Monoclinic Ba3HfTi2P6 from first principles

Ba3HfTi2P6 was built from BaZrP2 (R-3m) by replacing Zr by Ti, then replacing 33.3% of the Ti by Hf in an ordered pattern.

Our DFT code relaxed the cell in r2SCAN, with our DFT code's soft PAW datasets, plane waves to 500 eV, Gaussian smearing of 0.1 eV. A copy was also relaxed with the hybrid HSE06 (our DFT code), PBEsol (our DFT code) and the hybrid HSEsol+SOC (our DFT code).

Computing times, on virtual CPUs of a shared AMD EPYC server
Method | k-points | One run
r2SCAN (our DFT code) | 6×6×4 | 1.7 min on 1 CPU
PBEsol (our DFT code) | 6×6×4 | 64 s on 1 CPU
TM (VASP) | 6×6×4 | not given
r2SCAN+D3(BJ)+SOC (our DFT code) | 6×6×4 | 1.9 min on 2 CPUs
HSE06 (our DFT code) | 6×6×4 | 62 s on 6 CPUs
HSEsol+SOC (our DFT code) | 6×6×4 | 3.9 min on 16 CPUs
One run is the wall time to compute the 12-atom cell from scratch, at fixed geometry with those k-points, plus any analysis of its bands, orbitals and charges, which differs between methods.

The formation energy's elemental references include orthorhombic P. HSE06 tends to make a metal's bands too wide and its moments too large, so a GGA is often nearer to measurement. HSEsol+SOC tends to make a metal's bands too wide and its moments too large, so a GGA is often nearer to measurement. HSEsol is HSE06's screened hybrid on PBEsol in place of PBE. The density of states is a broadened average over interpolated bands, and can be 20% or more from the value at the Fermi level itself.

data_Ba3HfTi2P6
_symmetry_space_group_name_H-M 'C2/m'
_symmetry_Int_Tables_number 12
_cell_length_a 6.752
_cell_length_b 11.684
_cell_length_c 7.47
_cell_angle_alpha 90
_cell_angle_beta 107.51
_cell_angle_gamma 90
loop_
_atom_site_label
_atom_site_fract_x
_atom_site_fract_y
_atom_site_fract_z
P1 0.2671 0.1702 0.3118
P2 0.2218 0 0.6867
Hf1 0 0.5 0.5
Ti1 0 0.1669 0.5
Ba1 0 0 0
Ba2 0 0.3348 0

Property | r2SCAN | HSE06 | PBEsol | HSEsol+SOC
Formation energy (eV/atom) | −1.167 | −1.120 | −1.033 | n/a
Volume per atom (Å³) | 23.42 | 23.19 | 22.36 | 22.54
Bulk modulus (GPa) | n/a | n/a | 76 | n/a
Density of states within 0.4 eV of E_F (states/eV per atom) | 0.23 | 0.14 | 0.30 | 0.16
Shear modulus (GPa) | n/a | n/a | 41 | n/a
Debye temperature from elasticity (K) | n/a | n/a | 324 | n/a

It has no band gap in r2SCAN, and the states at the Fermi level are mainly P p and Ti d. It has none in HSE06 or HSEsol+SOC either.

At 0 K, r2SCAN finds no imaginary vibration at the zone centre. Its r2SCAN energy of mixing from BaTiP2 and BaHfP2 in the R-3m structure is +8 meV/atom.